Relaxed structures: MgZnO2

Films of MgZnO2 with (100) faces were cut to different thicknesses. Each has the bulk's composition, and bare surfaces. Indices refer to the conventional cell of the ordered crystal (Pmn21). On the hexagonal axes of the simpler crystal in which Mg and Zn aren't told apart, (100) is of the type {11-20}. The in-plane lattice was held at the bulk's, and all atoms relaxed.

The (100) surface of MgZnO2 (Pmn21), 5.0 Å film, relaxed in PBE (VASP):
12
Lattice="5.6732 0 0 0 5.2429 0 0 0 16.3019" pbc="T T F"
O 5.236 0.674 6.532
O 3.27 3.279 6.494
Mg 5.053 2.567 6.621
Zn 3.518 5.143 6.711
Mg 0.513 0.031 8.151
O 2.371 0.666 8.151
Zn 2.329 2.681 8.151
O 0.406 3.277 8.151
Zn 3.518 5.143 9.591
Mg 5.053 2.567 9.681
O 5.236 0.674 9.77
O 3.27 3.279 9.808

The (100) surface of MgZnO2 (Pmn21), 6.6 Å film, relaxed in PBE (VASP):
16
Lattice="5.6732 0 0 0 5.2429 0 0 0 17.9529" pbc="T T F"
O 5.212 0.67 6.546
O 3.267 3.282 6.473
Mg 5.038 2.559 6.634
Zn 3.503 5.136 6.779
Mg 0.498 0.017 8.119
Zn 2.311 2.658 8.065
O 0.406 3.266 8.135
O 2.365 0.651 8.189
O 5.268 0.644 9.818
Mg 5.176 2.638 9.834
O 3.308 3.273 9.764
Zn 3.362 0.037 9.888
Zn 2.17 2.515 11.174
Mg 0.636 5.18 11.319
O 0.461 3.291 11.407
O 2.406 0.66 11.48

The (100) surface of MgZnO2 (Pmn21), 8.3 Å film, relaxed in PBE (VASP):
20
Lattice="5.6732 0 0 0 5.2429 0 0 0 19.6038" pbc="T T F"
O 5.222 0.665 6.534
O 3.277 3.272 6.489
Mg 5.052 2.555 6.63
Zn 3.512 5.131 6.754
Mg 0.498 0.014 8.12
Zn 2.334 2.663 8.107
O 0.421 3.264 8.132
O 2.363 0.649 8.16
Zn 3.352 0.03 9.802
O 5.262 0.632 9.802
Mg 5.198 2.634 9.802
O 3.299 3.252 9.802
O 2.363 0.649 11.444
Mg 0.498 0.014 11.484
Zn 2.334 2.663 11.497
O 0.421 3.264 11.472
Zn 3.512 5.131 12.85
Mg 5.052 2.555 12.974
O 5.222 0.665 13.069
O 3.277 3.272 13.115

The (100) surface of MgZnO2 (Pmn21), 9.9 Å film, relaxed in PBE (VASP):
24
Lattice="5.6732 0 0 0 5.2429 0 0 0 21.2548" pbc="T T F"
O 5.213 0.662 6.536
O 3.272 3.272 6.483
Mg 5.045 2.552 6.628
Zn 3.502 5.131 6.766
Mg 0.491 0.011 8.118
Zn 2.325 2.657 8.093
O 0.415 3.26 8.129
O 2.356 0.644 8.174
Zn 3.338 0.031 9.838
O 5.249 0.632 9.798
Mg 5.195 2.631 9.804
O 3.303 3.253 9.781
Zn 2.335 2.653 11.417
Mg 0.479 0.009 11.451
O 2.37 0.631 11.474
O 0.425 3.254 11.456
O 5.258 0.639 13.125
Mg 5.182 2.632 13.137
O 3.317 3.266 13.081
Zn 3.348 0.035 13.162
Zn 2.171 2.509 14.489
Mg 0.629 5.174 14.627
O 0.46 3.284 14.719
O 2.401 0.651 14.771
